HfPt6Ag (Amm2)

This crystal was built from HfPt6Ag (P4/mmm) by rearranging the Ag and Hf atoms into a pattern of space group Amm2.

The geometry is from r2SCAN (VASP, 450 eV cutoff) under symmetry constraints. Values from PBEsol (VASP) and the machine-learned potential MACE-MPA-0 follow a separate relaxation.

Computing times, on virtual CPUs of a shared Intel Xeon server
Method | k-points | One run
r2SCAN (VASP) | 6×4×6 | not given
r2SCAN (GPAW) | 6×4×6 | 39 min on 8 CPUs
PBEsol (VASP) | 6×4×6 | not given
mBEEF (VASP) | 6×4×6 | not given
MACE-MPA-0 | n/a | under 1 s on 1 CPU
One run is the wall time to compute the 24-atom cell from scratch, at fixed geometry with those k-points, plus any analysis of its bands, orbitals and charges, which differs between methods.

The density of states is a broadened average over interpolated bands, and can be 20% or more from the value at the Fermi level itself.

Property | Method and value
Formation energy (eV/atom) | r2SCAN gives −0.604, PBEsol gives −0.564, MACE-MPA-0 gives −0.563
Volume per atom (Å³) | r2SCAN gives 15.87, PBEsol gives 15.52, MACE-MPA-0 gives 16.24
Bulk modulus (GPa) | MACE-MPA-0 gives 201
Density of states within 0.4 eV of E_F (states/eV per atom) | r2SCAN gives 0.75, PBEsol gives 0.78

It has no band gap in r2SCAN, and the states at the Fermi level are mainly Pt d.

At 0 K, MACE-MPA-0 finds no imaginary vibration in a supercell of 48 atoms. In r2SCAN another ordering, of space group Cmmm, lies 10 meV/atom lower.

data_HfPt6Ag
_symmetry_space_group_name_H-M 'Amm2'
_symmetry_Int_Tables_number 38
_cell_length_a 7.951
_cell_length_b 5.652
_cell_length_c 16.951
_cell_angle_alpha 90
_cell_angle_beta 90
_cell_angle_gamma 90
loop_
_atom_site_label
_atom_site_fract_x
_atom_site_fract_y
_atom_site_fract_z
Ag1 0.5 0 0.9984
Ag2 0.5 0 0.3349
Hf1 0.5 0 0.6638
Ag3 0 0 0
Hf2 0 0 0.3356
Hf3 0 0 0.6672
Pt1 0 0 0.5007
Pt2 0 0 0.8315
Pt3 0 0 0.1699
Pt4 0.5 0 0.5008
Pt5 0.5 0 0.8305
Pt6 0.5 0 0.1661
Pt7 0.2468 0.2491 0.4161
Pt8 0.2492 0.2507 0.2495
Pt9 0.2497 0.2517 0.0846